Computed properties of Mg2ZnSe2Te (Immm)

Mg2ZnSe2Te was built from Cd2ZnSe2Te (Immm; itself made from CdSe by substitution) by replacing Cd by Mg.

PBEsol: plane-wave DFT (VASP), gave the structure
PET-OMat-S: machine-learned potential, relaxed for itself

Computing times, on virtual CPUs of a shared server
Method | k-points | One run
PBEsol (VASP) | 10×10×10 | 3.6 min on 2 CPUs
PET-OMat-S | n/a | under 1 s on 1 CPU
One run is the wall time to compute the 6-atom cell from scratch, at fixed geometry with those k-points, plus any analysis of its bands, orbitals and charges, which differs between methods.

A machine-learned potential finds that this structure, once disturbed, distorts and gains at least 44 meV per atom.

Property | PBEsol | PET-OMat-S
Formation energy (eV/atom) | −0.812 | −0.802
Volume per atom (Å³) | 21.33 | 22.26
Bulk modulus (GPa) | n/a | 55

It has no band gap in PBEsol.

At 0 K, PET-OMat-S finds it unstable, with imaginary vibration at the zone centre (down to 58i cm⁻¹).

The crystal is orthorhombic (Immm). Its primitive cell in JSON:
{"lattice_angstrom": [[-3.9453, 0.0, 0.0], [0.0, 5.466, 0.0], [1.9727, -2.733, -5.9346]], "species": ["Zn", "Se", "Se", "Mg", "Mg", "Te"], "fractional": [[0.0, 0.0, 0.0], [0.6609, 0.1609, 0.3218], [0.3391, 0.8391, 0.6782], [0.3171, 0.3171, 0.6342], [0.6829, 0.6829, 0.3658], [0.0, 0.5, 0.0]]}

Mg has 4 Se at 2.71 to 2.75 and 2 Te at 2.93 Å; Zn has 4 Se at 2.75 and 2 Te at 2.73 Å.